Relaxed structures: Mg4PdZn

Films of Mg4PdZn with (100) faces were cut to different thicknesses. Each has the bulk's composition, and bare surfaces. Indices refer to the conventional cell of the ordered crystal (C2/m). On the tetragonal axes of the simpler crystal in which Zn and Pd aren't told apart, (100) is of the type {001}. The in-plane lattice was held at the bulk's, and all atoms relaxed.

The (100) surface of Mg4PdZn (C2/m), 5.0 Å film, relaxed in PBE (VASP):
6
Lattice="3.324 0 0 0 6.6679 0 0 0 16.0474" pbc="T T F"
Mg 1.662 1.732 6.468
Mg 1.662 4.916 6.468
Pd 0 3.324 8.024
Zn 0 6.658 8.024
Mg 1.662 1.732 9.579
Mg 1.662 4.916 9.579

The (100) surface of Mg4PdZn (C2/m), 10.0 Å film, relaxed in PBE (VASP):
12
Lattice="3.324 0 0 0 6.6679 0 0 0 21.0668" pbc="T T F"
Mg 1.662 1.724 6.44
Mg 1.662 4.896 6.42
Pd 0 3.318 7.943
Zn 0 6.62 7.915
Mg 1.662 1.701 9.478
Mg 1.662 4.928 9.506
Mg 0 0.043 11.561
Mg 0 3.269 11.588
Pd 1.662 1.652 13.124
Zn 1.662 5.019 13.152
Mg 0 0.075 14.647
Mg 0 3.247 14.627

The (100) surface of Mg4PdZn (C2/m), 15.1 Å film, relaxed in PBE (VASP):
18
Lattice="3.324 0 0 0 6.6679 0 0 0 26.0862" pbc="T T F"
Mg 1.662 1.742 6.455
Mg 1.662 4.894 6.452
Zn 0 6.637 7.924
Pd 0 3.321 7.957
Mg 1.662 1.705 9.482
Mg 1.662 4.924 9.514
Mg 0 0.04 11.518
Mg 0 3.259 11.547
Pd 1.662 1.647 13.043
Zn 1.662 4.981 13.043
Mg 0 0.035 14.539
Mg 0 3.254 14.568
Mg 1.662 1.589 16.604
Mg 1.662 5.037 16.572
Pd 0 6.64 18.129
Zn 0 3.325 18.162
Mg 1.662 1.551 19.632
Mg 1.662 5.067 19.635

The (100) surface of Mg4PdZn (C2/m), 20.1 Å film, relaxed in PBE (VASP):
24
Lattice="3.324 0 0 0 6.6679 0 0 0 31.1057" pbc="T T F"
Mg 1.662 1.743 6.467
Mg 1.662 4.912 6.464
Zn 0 6.642 7.947
Pd 0 3.333 7.956
Mg 1.662 1.714 9.483
Mg 1.662 4.926 9.516
Mg 0 0.037 11.502
Mg 0 3.267 11.54
Pd 1.662 1.648 13.01
Zn 1.662 4.987 13.03
Mg 0 0.042 14.517
Mg 0 3.246 14.56
Mg 1.662 5.039 16.545
Mg 1.662 1.574 16.588
Zn 0 3.298 18.076
Pd 0 6.637 18.095
Mg 1.662 1.579 19.604
Mg 1.662 5.018 19.565
Mg 0 3.358 21.59
Mg 0 6.57 21.622
Pd 1.662 4.952 23.15
Zn 1.662 1.643 23.158
Mg 0 3.373 24.641
Mg 0 6.542 24.639
